Gd2Re3Al2B4 (C2/c)

The starting structure is that of Ce2Re3B6 (C2/c), with Ce replaced by Gd, and the B on one of its sites replaced by Al.

VASP relaxed the atoms and the lattice in PBE+U, with PBE PAW potentials (B, Al, Gd, Re), a 520 eV cutoff, Gaussian smearing of 0.1 eV, U = 6 eV on Gd f and 5×5×4 k-points along the computed cell's own vectors. The spins are collinear and spin–orbit coupling is left out, so no moment has an orbital part. An atom's moment is the part within a sphere round it, so the atoms' moments needn't add up to the cell's. In a test, a search of spin orders like the one below ended with antiparallel spins for three in four known antiferromagnets, and with parallel ones for seven in eight ferromagnets.

Computing times, on virtual CPUs of a shared Intel Xeon server
Method | k-points | Work | Runs | Total CPU time
PBE+U (VASP) | 5×5×4 | 1 cell of 22 atoms, relaxed | 9 | 47 h
A total includes any relaxation, mostly from another method's geometry, and further runs for band edges, spin states, other properties or references, whose cells and meshes can differ.

The PBE+U formation energy is against the pure elements, each relaxed by the same method, and has no fitted corrections. In a test on known compounds, such values lay typically 0.05 eV per atom from measured enthalpies, and over 0.18 in one case of ten. It doesn't show whether the crystal is stable against other compounds.

The crystal is monoclinic (C2/c). Its 22-atom cell in JSON:
{"lattice_angstrom": [[3.5854, -5.6414, -0.0414], [3.5854, 5.6414, -0.0414], [-0.2388, 0.0, 7.7968]], "species": ["B", "B", "B", "B", "B", "B", "B", "B", "Al", "Al", "Al", "Al", "Gd", "Gd", "Gd", "Gd", "Re", "Re", "Re", "Re", "Re", "Re"], "fractional": [[0.8729, 0.7467, 0.35], [0.2533, 0.1271, 0.15], [0.1271, 0.2533, 0.65], [0.7467, 0.8729, 0.85], [0.8622, 0.3928, 0.0392], [0.6072, 0.1378, 0.4608], [0.1378, 0.6072, 0.9608], [0.3928, 0.8622, 0.5392], [0.6656, 0.542, 0.9318], [0.458, 0.3344, 0.5682], [0.3344, 0.458, 0.0682], [0.542, 0.6656, 0.4318], [0.5856, 0.9324, 0.1606], [0.0676, 0.4144, 0.3394], [0.4144, 0.0676, 0.8394], [0.9324, 0.5856, 0.6606], [0.6113, 0.3887, 0.25], [0.3887, 0.6113, 0.75], [0.1887, 0.9947, 0.4152], [0.0053, 0.8113, 0.0848], [0.8113, 0.0053, 0.5848], [0.9947, 0.1887, 0.9152]]}

Spin moments in μB, in the same order of atoms:
PBE+U: 0.00 0.00 0.00 0.00 0.00 0.00 0.00 0.00 0.00 0.00 0.00 0.00 6.92 −6.92 6.92 −6.92 0.00 0.00 0.02 −0.02 0.02 −0.02

Property | Method and value
Net spin moment of the 22-atom cell | PBE+U gives 0.00 μB
Formation energy | PBE+U gives −0.066 eV/atom
Volume | PBE+U gives 14.33 Å³ per atom

In PBE+U the state given has antiparallel spins that cancel, and no gap or one of under 0.1 eV. Its spins started with sizes of 7 μB on Gd. The crystal was first relaxed from a start with parallel spins, and two other patterns of signs were then tried at that geometry. The lower lay 3 meV per atom of Gd below the first state, so it was relaxed in its turn and is the one given. The first had parallel spins, with a net moment of 28.48 μB for this cell. So small a difference leaves the true order open. The relaxation kept the symmetry of the atoms and their starting spins. Any distortions of under 0.02 Å were then averaged out.